Relaxed structures: Zn2SSe

In Zn2SSe, one Zn atom in 14 (next to 3 S and 1 Se) was replaced by Al, Cd or Sb. All runs used one cell of 28 atoms, in which the atoms and the lattice relaxed.

Al substituting for Zn (next to 3 S and 1 Se) in Zn2SSe (R3m), 1 in 14, relaxed in PBEsol (VASP):
{"group": "R3", "cell": {"a": 10.374, "c": 19.083}, "sites": [["Al", "3a", 0, 0, 0.2192], ["S", "3a", 0, 0, 0.5883], ["S", "9b", 0.0471, 0.2337, 0.2543], ["S", "9b", 0.1452, 0.7158, 0.5892], ["Se", "3a", 0, 0, 0.0914], ["Se", "9b", 0.0457, 0.2374, 0.7558], ["Se", "9b", 0.1425, 0.7146, 0.0899], ["Zn", "3a", 0, 0, 0.7097], ["Zn", "9b", 0.0475, 0.2363, 0.3777], ["Zn", "9b", 0.0491, 0.236, 0.8845], ["Zn", "9b", 0.1406, 0.7095, 0.2186], ["Zn", "9b", 0.1413, 0.7161, 0.7106]]}

Cd substituting for Zn (next to 3 S and 1 Se) in Zn2SSe (R3m), 1 in 14, relaxed in PBEsol (VASP):
{"group": "R3", "cell": {"a": 10.347, "c": 19.161}, "sites": [["Cd", "3a", 0, 0, 0.3605], ["S", "3a", 0, 0, 0.7322], ["S", "9b", 0.0511, 0.2537, 0.4009], ["S", "9b", 0.1396, 0.7117, 0.7308], ["Se", "3a", 0, 0, 0.2247], ["Se", "9b", 0.0498, 0.2379, 0.9005], ["Se", "9b", 0.1437, 0.7144, 0.2324], ["Zn", "3a", 0, 0, 0.8536], ["Zn", "9b", 0.044, 0.2342, 0.0282], ["Zn", "9b", 0.0486, 0.2414, 0.5215], ["Zn", "9b", 0.1398, 0.7143, 0.8518], ["Zn", "9b", 0.1443, 0.7121, 0.3603]]}

Sb substituting for Zn (next to 3 S and 1 Se) in Zn2SSe (R3m), 1 in 14, spin-polarized, relaxed in PBEsol (VASP):
{"group": "R3", "cell": {"a": 10.426, "c": 19.157}, "sites": [["S", "3a", 0, 0, 0.6988], ["S", "9b", 0.0415, 0.8047, 0.3649], ["S", "9b", 0.1122, 0.3889, 0.6949], ["Sb", "3a", 0, 0, 0.0351], ["Se", "3a", 0, 0, 0.1977], ["Se", "9b", 0.0478, 0.8097, 0.8659], ["Se", "9b", 0.1478, 0.4293, 0.1963], ["Zn", "3a", 0, 0, 0.5772], ["Zn", "9b", 0.0374, 0.8084, 0.7384], ["Zn", "9b", 0.0466, 0.8126, 0.243], ["Zn", "9b", 0.1387, 0.4224, 0.574], ["Zn", "9b", 0.1467, 0.4404, 0.0696]]}
